Relaxed structures: La2ScAlO6

Biaxial strain was applied to La2ScAlO6 in the (0001) plane. Positive strain is tensile. The atoms and the rest of the lattice relaxed, so that the only stress is the imposed one.

La2ScAlO6 (R-3), relaxed in SCAN (VASP):
{"group": "R-3", "cell": {"a": 5.566, "c": 13.441}, "sites": [["Al", "3a", 0, 0, 0], ["La", "6c", 0, 0, 0.2483], ["O", "18f", 0.0167, 0.5761, 0.7474], ["Sc", "3b", 0, 0, 0.5]]}

La2ScAlO6 (R-3), -1.6% biaxial strain in the (0001) plane, relaxed in PBEsol (VASP):
{"group": "R-3", "cell": {"a": 5.467, "c": 13.518}, "sites": [["Al", "3a", 0, 0, 0], ["La", "6c", 0, 0, 0.2498], ["O", "18f", 0.0146, 0.5722, 0.747], ["Sc", "3b", 0, 0, 0.5]]}

La2ScAlO6 (R-3), -1.6% biaxial strain in the (0001) plane, relaxed in SCAN (VASP):
{"group": "R-3", "cell": {"a": 5.477, "c": 13.599}, "sites": [["Al", "3a", 0, 0, 0], ["La", "6c", 0, 0, 0.2501], ["O", "18f", 0.0153, 0.5718, 0.7467], ["Sc", "3b", 0, 0, 0.5]]}

La2ScAlO6 (R-3), -0.8% biaxial strain in the (0001) plane, relaxed in PBEsol (VASP):
{"group": "R-3", "cell": {"a": 5.512, "c": 13.434}, "sites": [["Al", "3a", 0, 0, 0], ["La", "6c", 0, 0, 0.2488], ["O", "18f", 0.0154, 0.5747, 0.7475], ["Sc", "3b", 0, 0, 0.5]]}

La2ScAlO6 (R-3), -0.8% biaxial strain in the (0001) plane, relaxed in SCAN (VASP):
{"group": "R-3", "cell": {"a": 5.521, "c": 13.514}, "sites": [["Al", "3a", 0, 0, 0], ["La", "6c", 0, 0, 0.2491], ["O", "18f", 0.0161, 0.5741, 0.7471], ["Sc", "3b", 0, 0, 0.5]]}

La2ScAlO6 (R-3), +0.8% biaxial strain in the (0001) plane, relaxed in PBEsol (VASP):
{"group": "R-3", "cell": {"a": 5.601, "c": 13.286}, "sites": [["Al", "3a", 0, 0, 0], ["La", "6c", 0, 0, 0.247], ["O", "18f", 0.0168, 0.5789, 0.7482], ["Sc", "3b", 0, 0, 0.5]]}

La2ScAlO6 (R-3), +0.8% biaxial strain in the (0001) plane, relaxed in SCAN (VASP):
{"group": "R-3", "cell": {"a": 5.611, "c": 13.372}, "sites": [["Al", "3a", 0, 0, 0], ["La", "6c", 0, 0, 0.2475], ["O", "18f", 0.0173, 0.578, 0.7478], ["Sc", "3b", 0, 0, 0.5]]}

La2ScAlO6 (R-3), +1.6% biaxial strain in the (0001) plane, relaxed in PBEsol (VASP):
{"group": "R-3", "cell": {"a": 5.645, "c": 13.22}, "sites": [["Al", "3a", 0, 0, 0], ["La", "6c", 0, 0, 0.2461], ["O", "18f", 0.0175, 0.5808, 0.7486], ["Sc", "3b", 0, 0, 0.5]]}

La2ScAlO6 (R-3), +1.6% biaxial strain in the (0001) plane, relaxed in SCAN (VASP):
{"group": "R-3", "cell": {"a": 5.655, "c": 13.307}, "sites": [["Al", "3a", 0, 0, 0], ["La", "6c", 0, 0, 0.2467], ["O", "18f", 0.018, 0.5797, 0.7481], ["Sc", "3b", 0, 0, 0.5]]}

La2ScAlO6 (R-3), +1.6% biaxial strain in the (0001) plane, other dimensions held, relaxed in PBEsol (VASP):
{"group": "R-3", "cell": {"a": 5.645, "c": 13.358}, "sites": [["Al", "3a", 0, 0, 0], ["La", "6c", 0, 0, 0.2463], ["O", "18f", 0.0172, 0.5807, 0.7485], ["Sc", "3b", 0, 0, 0.5]]}

La2ScAlO6 (R-3), +1.6% biaxial strain in the (0001) plane, other dimensions held, relaxed in SCAN (VASP):
{"group": "R-3", "cell": {"a": 5.655, "c": 13.441}, "sites": [["Al", "3a", 0, 0, 0], ["La", "6c", 0, 0, 0.2469], ["O", "18f", 0.0177, 0.5796, 0.748], ["Sc", "3b", 0, 0, 0.5]]}
